Relaxed structures: NaHSe

In NaHSe, every Na atom was replaced by Li, Rb or Cs. Each began in the structure of NaHSe, and the atoms and the lattice relaxed within its symmetry.

RbHSe (P21/m), relaxed in PBEsol (Quantum ESPRESSO):
{"group": "P2_1/m", "cell": {"a": 4.617, "b": 5.309, "c": 7.043, "beta": 102.72}, "sites": [["H", "2e", 0.4629, 0.75, 0.1003], ["Rb", "2e", 0.245, 0.25, 0.2565], ["Se", "2e", 0.2498, 0.25, 0.754]]}
